Crystal record: AgMnTe2 (R3m)

AgMnTe2 was built from AgMnSe2 (R3m) by replacing Se by Te.

How was it computed?
VASP relaxed the cell in PBEsol, with PBE PAW potentials (Mn_pv, Ag, Te), a 500 eV cutoff, Gaussian smearing of 0.1 eV. A copy was also relaxed with the machine-learned potential SevenNet-l3i5.

Computing times, on virtual CPUs of a shared AMD EPYC server
Method | k-points | One run
PBEsol (VASP) | 11×11×11 | not given
OFR2 (VASP) | 11×11×11 | not given
SCAN (GPAW) | 11×11×11 | 11 min on 8 CPUs
HSE06 (VASP) | 6×6×6 | not given
SevenNet-l3i5 | n/a | under 1 s on 1 CPU
PBEsol+DMFT (w2dynamics) | 10×10×10 | not given
One run is the wall time to compute the 4-atom cell from scratch, at fixed geometry with those k-points, plus any analysis of its bands, orbitals and charges, which differs between methods. DMFT's k-points and times are for primitive cells, which can have fewer atoms, and one run covers its bands and all the iterations of its loop.

The formation energy's elemental references include antiferromagnetic fcc Mn. The anisotropy is the energy with the spins across an axis, as a mean over such directions, less that with them along it. Here that axis is the crystal's main axis of symmetry. It is the spin-orbit part alone, with no dipolar or shape energy, for a perfectly ordered crystal at 0 K, from the magnetic force theorem on a finer k-mesh than the one listed (in the first method, 18×18×18). In tests on 17 metals, PBEsol gave the measured sign for 16, but came within a factor of two for only 10. A semiconductor whose gap it closes can get the wrong sign, as MnTe did. Bulk AgMnTe2 was computed with parallel spins. At its relaxed geometry under PBEsol, the lower of two antiparallel starts ends about 20 meV per magnetic atom lower, so the moment, gap and stability given are not the ground state's.

What does the calculation predict?
Property | PBEsol | SevenNet-l3i5
Formation energy (eV/atom) | −0.028 | −0.106
Spin moment per atom (μB) | 0.98 | n/a
Volume per atom (Å³) | 25.35 | 27.60
Magnetocrystalline anisotropy (positive for an easy axis), in meV/atom | 0.093 | n/a

It has no band gap in PBEsol, and the states at the Fermi level are mainly Mn d and Te p. In GPAW, PBEsol gives a magnetocrystalline anisotropy (positive for an easy axis) of 0.146 meV/atom. LDA in the program GPAW disagrees on the spin moment per atom, giving 0.59 μB. Dynamical mean-field theory (PBEsol+DMFT in w2dynamics; U = 6 eV and J = 0.76 eV on Mn d; a static U of 2 eV on Te p) describes the paramagnet at 600 K. Such results depend on U and J, and some true Mott insulators stay metals. The paramagnet is a bad metal, in which d electrons of Mn scatter too strongly to form quasiparticles, so it has no mass enhancement. It has unscreened d moments of up to 3.7 μB.

What is known of its stability?
At 0 K, SevenNet-l3i5 finds no imaginary vibration in a supercell of 16 atoms.

Where are the atoms?
The crystal is trigonal (R3m). Its primitive cell in extended XYZ format, in Å:
4
Lattice="2.0227 3.5033 0 -2.0227 3.5033 0 0 -2.3356 7.1549" pbc="T T T"
Mn 0 4.671 3.982
Te 0 2.336 5.513
Te 0 0 2.563
Ag 0 4.671 7.058